Relaxed structures: ZrTiSe2Te2

In ZrTiSe2Te2, every Ti atom was replaced by V, Sn or W. Each began in the structure of ZrTiSe2Te2, and the atoms and the lattice relaxed within its symmetry.

ZrTiSe2Te2 (P3m1), relaxed in r2SCAN+rVV10 (our DFT code):
{"group": "P3m1", "cell": {"a": 3.776, "c": 12.896}, "sites": [["Se", "1b", "1/3", "2/3", 0.3727], ["Se", "1b", "1/3", "2/3", 0.884], ["Te", "1c", "2/3", "1/3", 0.1252], ["Te", "1c", "2/3", "1/3", 0.6391], ["Ti", "1a", 0, 0, 0.9877], ["Zr", "1a", 0, 0, 0.4913]]}

ZrTiSe2Te2 (P3m1), relaxed in LDA (VASP):
{"group": "P3m1", "cell": {"a": 3.655, "c": 12.451}, "sites": [["Se", "1b", "1/3", "2/3", 0.3642], ["Se", "1b", "1/3", "2/3", 0.8782], ["Te", "1c", "2/3", "1/3", 0.1318], ["Te", "1c", "2/3", "1/3", 0.6468], ["Ti", "1a", 0, 0, 0.9883], ["Zr", "1a", 0, 0, 0.4907]]}

ZrTiSe2Te2 (P3m1), relaxed in vdW-DF2 (VASP):
{"group": "P3m1", "cell": {"a": 3.934, "c": 13.482}, "sites": [["Se", "1b", "1/3", "2/3", 0.3778], ["Se", "1b", "1/3", "2/3", 0.8881], ["Te", "1c", "2/3", "1/3", 0.1218], ["Te", "1c", "2/3", "1/3", 0.6343], ["Ti", "1a", 0, 0, 0.987], ["Zr", "1a", 0, 0, 0.4911]]}

ZrTiSe2Te2 (P3m1), relaxed in optB88-vdW (CP2K):
{"group": "P3m1", "cell": {"a": 3.799, "c": 13.08}, "sites": [["Se", "1b", "1/3", "2/3", 0.3731], ["Se", "1b", "1/3", "2/3", 0.8841], ["Te", "1c", "2/3", "1/3", 0.1255], ["Te", "1c", "2/3", "1/3", 0.6386], ["Ti", "1a", 0, 0, 0.9877], ["Zr", "1a", 0, 0, 0.491]]}

ZrVSe2Te2 (P3m1), spin-polarized, unstable to distortion according to a learned potential, relaxed in rVV10 (our DFT code):
{"group": "P3m1", "cell": {"a": 3.762, "c": 12.84}, "sites": [["Se", "1b", "1/3", "2/3", 0.3682], ["Se", "1b", "1/3", "2/3", 0.8839], ["Te", "1c", "2/3", "1/3", 0.1244], ["Te", "1c", "2/3", "1/3", 0.6452], ["V", "1a", 0, 0, 0.9868], ["Zr", "1a", 0, 0, 0.4916]]}

ZrVSe2Te2 (P3m1), spin-polarized, unstable to distortion according to a learned potential, relaxed in LDA (VASP):
{"group": "P3m1", "cell": {"a": 3.587, "c": 12.352}, "sites": [["Se", "1b", "1/3", "2/3", 0.3608], ["Se", "1b", "1/3", "2/3", 0.8793], ["Te", "1c", "2/3", "1/3", 0.1286], ["Te", "1c", "2/3", "1/3", 0.6515], ["V", "1a", 0, 0, 0.9883], ["Zr", "1a", 0, 0, 0.4916]]}

ZrVSe2Te2 (P3m1), spin-polarized, unstable to distortion according to a learned potential, relaxed in vdW-DF2 (VASP):
{"group": "P3m1", "cell": {"a": 3.902, "c": 13.387}, "sites": [["Se", "1b", "1/3", "2/3", 0.3769], ["Se", "1b", "1/3", "2/3", 0.8898], ["Te", "1c", "2/3", "1/3", 0.119], ["Te", "1c", "2/3", "1/3", 0.6374], ["V", "1a", 0, 0, 0.9849], ["Zr", "1a", 0, 0, 0.492]]}

ZrSnSe2Te2 (P3m1), relaxed in rVV10 (our DFT code):
{"group": "P3m1", "cell": {"a": 3.98, "c": 12.967}, "sites": [["Se", "1b", "1/3", "2/3", 0.3791], ["Se", "1b", "1/3", "2/3", 0.8661], ["Sn", "1a", 0, 0, 0.9898], ["Te", "1c", "2/3", "1/3", 0.1355], ["Te", "1c", "2/3", "1/3", 0.6368], ["Zr", "1a", 0, 0, 0.4927]]}

ZrSnSe2Te2 (P3m1), relaxed in LDA (VASP):
{"group": "P3m1", "cell": {"a": 3.843, "c": 12.505}, "sites": [["Se", "1b", "1/3", "2/3", 0.3752], ["Se", "1b", "1/3", "2/3", 0.8631], ["Sn", "1a", 0, 0, 0.9891], ["Te", "1c", "2/3", "1/3", 0.1379], ["Te", "1c", "2/3", "1/3", 0.6414], ["Zr", "1a", 0, 0, 0.4933]]}

ZrSnSe2Te2 (P3m1), relaxed in vdW-DF2 (VASP):
{"group": "P3m1", "cell": {"a": 4.1, "c": 13.61}, "sites": [["Se", "1b", "1/3", "2/3", 0.3865], ["Se", "1b", "1/3", "2/3", 0.8705], ["Sn", "1a", 0, 0, 0.9898], ["Te", "1c", "2/3", "1/3", 0.131], ["Te", "1c", "2/3", "1/3", 0.6295], ["Zr", "1a", 0, 0, 0.4927]]}

ZrWSe2Te2 (P3m1), unstable to distortion according to a learned potential, relaxed in r2SCAN+rVV10 (our DFT code):
{"group": "P3m1", "cell": {"a": 3.664, "c": 13.033}, "sites": [["Se", "1b", "1/3", "2/3", 0.3687], ["Se", "1b", "1/3", "2/3", 0.8794], ["Te", "1c", "2/3", "1/3", 0.1278], ["Te", "1c", "2/3", "1/3", 0.6415], ["W", "1a", 0, 0, 0.9915], ["Zr", "1a", 0, 0, 0.4912]]}

ZrWSe2Te2 (P3m1), unstable to distortion according to a learned potential, relaxed in rVV10 (our DFT code):
{"group": "P3m1", "cell": {"a": 3.713, "c": 13.06}, "sites": [["Se", "1b", "1/3", "2/3", 0.3668], ["Se", "1b", "1/3", "2/3", 0.8774], ["Te", "1c", "2/3", "1/3", 0.1304], ["Te", "1c", "2/3", "1/3", 0.6429], ["W", "1a", 0, 0, 0.9917], ["Zr", "1a", 0, 0, 0.4908]]}

ZrWSe2Te2 (P3m1), unstable to distortion according to a learned potential, relaxed in LDA (VASP):
{"group": "P3m1", "cell": {"a": 3.573, "c": 12.595}, "sites": [["Se", "1b", "1/3", "2/3", 0.3617], ["Se", "1b", "1/3", "2/3", 0.8731], ["Te", "1c", "2/3", "1/3", 0.1351], ["Te", "1c", "2/3", "1/3", 0.6476], ["W", "1a", 0, 0, 0.9918], ["Zr", "1a", 0, 0, 0.4908]]}

ZrWSe2Te2 (P3m1), unstable to distortion according to a learned potential, relaxed in vdW-DF2 (VASP):
{"group": "P3m1", "cell": {"a": 3.866, "c": 13.548}, "sites": [["Se", "1b", "1/3", "2/3", 0.3754], ["Se", "1b", "1/3", "2/3", 0.8835], ["Te", "1c", "2/3", "1/3", 0.1234], ["Te", "1c", "2/3", "1/3", 0.6355], ["W", "1a", 0, 0, 0.9908], ["Zr", "1a", 0, 0, 0.4914]]}

ZrWSe2Te2 (P3m1), unstable to distortion according to a learned potential, relaxed in optB88-vdW (CP2K):
{"group": "P3m1", "cell": {"a": 3.719, "c": 13.212}, "sites": [["Se", "1b", "1/3", "2/3", 0.3702], ["Se", "1b", "1/3", "2/3", 0.8805], ["Te", "1c", "2/3", "1/3", 0.1279], ["Te", "1c", "2/3", "1/3", 0.6392], ["W", "1a", 0, 0, 0.9915], ["Zr", "1a", 0, 0, 0.4907]]}

ZrSnSe2Te2 (P3m1), held on the lattice of ZrTiSe2Te2, relaxed in r2SCAN+rVV10 (our DFT code):
{"group": "P3m1", "cell": {"a": 3.776, "c": 12.895}, "sites": [["Se", "1b", "1/3", "2/3", 0.3726], ["Se", "1b", "1/3", "2/3", 0.8686], ["Sn", "1a", 0, 0, 0.992], ["Te", "1c", "2/3", "1/3", 0.1373], ["Te", "1c", "2/3", "1/3", 0.6381], ["Zr", "1a", 0, 0, 0.4914]]}

ZrSnSe2Te2 (P3m1), held on the lattice of ZrTiSe2Te2, relaxed in rVV10 (our DFT code):
{"group": "P3m1", "cell": {"a": 3.804, "c": 12.928}, "sites": [["Se", "1b", "1/3", "2/3", 0.3713], ["Se", "1b", "1/3", "2/3", 0.863], ["Sn", "1a", 0, 0, 0.9899], ["Te", "1c", "2/3", "1/3", 0.1426], ["Te", "1c", "2/3", "1/3", 0.6411], ["Zr", "1a", 0, 0, 0.4922]]}

ZrSnSe2Te2 (P3m1), held on the lattice of ZrTiSe2Te2, relaxed in LDA (VASP):
{"group": "P3m1", "cell": {"a": 3.655, "c": 12.449}, "sites": [["Se", "1b", "1/3", "2/3", 0.3662], ["Se", "1b", "1/3", "2/3", 0.8577], ["Sn", "1a", 0, 0, 0.9886], ["Te", "1c", "2/3", "1/3", 0.1476], ["Te", "1c", "2/3", "1/3", 0.647], ["Zr", "1a", 0, 0, 0.4929]]}

ZrSnSe2Te2 (P3m1), held on the lattice of ZrTiSe2Te2, relaxed in vdW-DF2 (VASP):
{"group": "P3m1", "cell": {"a": 3.934, "c": 13.481}, "sites": [["Se", "1b", "1/3", "2/3", 0.3791], ["Se", "1b", "1/3", "2/3", 0.8671], ["Sn", "1a", 0, 0, 0.9895], ["Te", "1c", "2/3", "1/3", 0.1378], ["Te", "1c", "2/3", "1/3", 0.6341], ["Zr", "1a", 0, 0, 0.4922]]}
